Crystal record: Mo3WSi8 (Immm)

This crystal was built from WSi2 (I4/mmm) by replacing 75% of the W by Mo in an ordered pattern.

How was it computed?
The geometry is from PBE (420 eV cutoff) under symmetry constraints. Values from the machine-learned potential MACE-MPA-0 follow a separate relaxation.

Computing times, on virtual CPUs of a shared Intel Xeon (Granite Rapids) server
Method | k-points | One run
PBE | 8×8×8 | 1.8 min on 1 CPU
r2SCAN | 8×8×8 | 3.5 min on 2 CPUs
MACE-MPA-0 | n/a | under 1 s on 1 CPU
One run is the wall time to compute the 12-atom cell from scratch, at fixed geometry with those k-points, plus any analysis of its bands, orbitals and charges, which differs between methods.

The density of states is a broadened average over interpolated bands, and can be 20% or more from the value at the Fermi level itself.

Where are the atoms?
{"space_group": "Immm (No. 71)", "abc_angstrom": [4.555, 7.871, 9.109], "angles": [90, 90, 90], "sites": [["Si", "4g", 0, 0.1651, 0], ["Si", "4h", 0, 0.1646, 0.5], ["Si", "8l", 0, 0.335, 0.2496], ["Mo", "4i", 0, 0, 0.2502], ["W", "2b", 0.5, 0, 0], ["Mo", "2d", 0, 0.5, 0]]}

What does the calculation predict?
Formation energy (eV/atom): PBE gives −0.457, MACE-MPA-0 gives −0.472
Volume per atom (Å³): PBE gives 13.61, MACE-MPA-0 gives 13.56
Bulk modulus (GPa): MACE-MPA-0 gives 262
Density of states within 0.4 eV of E_F (states/eV per atom): PBE gives 0.13

It has no band gap in PBE.

What is known of its stability?
At 0 K, MACE-MPA-0 finds no imaginary vibration in a supercell of 24 atoms.